Crystal record: CdGeCl6 (R-3)

CdGeCl6 was built from CdSnCl6 (R-3) by replacing Sn by Ge.

Method
HSE06: hybrid DFT (VASP), gave the structure
r2SCAN: meta-GGA DFT (VASP), relaxed for itself
SevenNet-0+D3(BJ): machine-learned potential, relaxed for itself

Computing times, on virtual CPUs of a shared AMD EPYC server
Method | k-points | One run
HSE06 (VASP) | 2×2×2 | not given
r2SCAN (VASP) | 5×5×5 | not given
GLLB-SC (GPAW) | 5×5×5 | 91 s on 2 CPUs
mBEEF (VASP) | 5×5×5 | not given
DD-r2SCANH (VASP) | 3×3×3 | not given
SevenNet-0+D3(BJ) | n/a | under 1 s on 1 CPU
One run is the wall time to compute the 8-atom cell from scratch, at fixed geometry with those k-points, plus any analysis of its bands, orbitals and charges, which differs between methods. One run of DD-r2SCANH (VASP) leaves out the run for its permittivity. Semilocal runs correct the energies, forces and stresses of HSE06 (VASP) for a coarse k-mesh, and a single run's time leaves them out.

The HSE06 k-mesh is coarse, which can put its gap about 0.1 eV off.

Structure
The crystal is trigonal (R-3). Its primitive cell in extended XYZ format, in Å:
8
Lattice="3.1194 1.801 5.6321 -3.1194 1.801 5.6321 0 -3.602 5.6321" pbc="T T T"
Cl 1.892 0.039 9.763
Cl -1.892 -0.039 7.133
Cl -0.912 -1.658 9.763
Cl 0.912 1.658 7.133
Cl -0.98 1.619 9.763
Cl 0.98 -1.619 7.133
Cd 0 0 0
Ge 0 0 8.448

Stability
At 0 K, PBEsol in the program GPAW finds no imaginary vibration at the zone centre.

Properties
Band gap (eV): HSE06 gives 2.93, r2SCAN gives 2.06
Formation energy (eV/atom): HSE06 gives −0.854, r2SCAN gives −0.994, SevenNet-0+D3(BJ) gives −0.994
Volume per atom (Å³): HSE06 gives 23.73, r2SCAN gives 23.25, SevenNet-0+D3(BJ) gives 23.43
Bulk modulus (GPa): HSE06 gives 27, r2SCAN gives 32, SevenNet-0+D3(BJ) gives 30
Harmonic-mean electron mass (m_e): r2SCAN gives 0.515
Shear modulus (GPa): HSE06 gives 14, r2SCAN gives 17, SevenNet-0+D3(BJ) gives 15

In HSE06 the gap is indirect; the valence edge is mainly Cl p; the conduction edge is mainly Cl p and Ge s. Local-orbital optB88-vdW in the program SIESTA disagrees on the band gap, giving 1.07 eV. The hybrid DD-r2SCANH in the program VASP disagrees on the band gap, giving 3.76 eV.